Crystal record: HfTi3S7O (Amm2)

HfTi3S7O was derived from HfTi3O8 (Cmmm; itself made from TiO2 by substitution) by replacing 87.5% of the O by S in an ordered pattern.

VASP relaxed the cell in PBE, with PBE PAW potentials (O, S, Ti_sv, Hf_pv), a 520 eV cutoff, Gaussian smearing of 0.02 eV. A copy was also relaxed with the machine-learned potential SevenNet-l3i5.

Computing times, on virtual CPUs of a shared server
Method | k-points | One run
PBE (VASP) | 5×5×4 | 6.1 min on 1 CPU
SevenNet-l3i5 | n/a | under 1 s on 1 CPU
One run is the wall time to compute the 12-atom cell from scratch, at fixed geometry with those k-points, plus any analysis of its bands, orbitals and charges, which differs between methods.

The formation energy's elemental references include the S8 molecule.

The crystal is orthorhombic (Amm2). Its primitive cell in fractional coordinates:
a, b, c = 5.851, 5.851, 6.869 Å; α, β, γ = 90°, 90°, 90.8°
S 0.298 0.6971 0.2684
S 0.8279 0.8279 0
S 0.2038 0.2038 0
S 0.6971 0.298 0.2684
S 0.298 0.6971 0.7316
S 0.8158 0.8158 0.5
S 0.6971 0.298 0.7316
O 0.1829 0.1829 0.5
Ti 0.0205 0.0205 0.2734
Ti 0.4162 0.4162 0.5
Ti 0.0205 0.0205 0.7266
Hf 0.5223 0.5223 0

Hf has 6 S at 2.49 to 2.62 Å.

At 0 K, PBE finds it unstable, with imaginary vibration at the zone centre (down to 39i cm⁻¹).

Property | Method and value
Formation energy (eV/atom) | PBE gives −1.410, SevenNet-l3i5 gives −1.428
Volume per atom (Å³) | PBE gives 19.59, SevenNet-l3i5 gives 19.53

It has no band gap in PBE.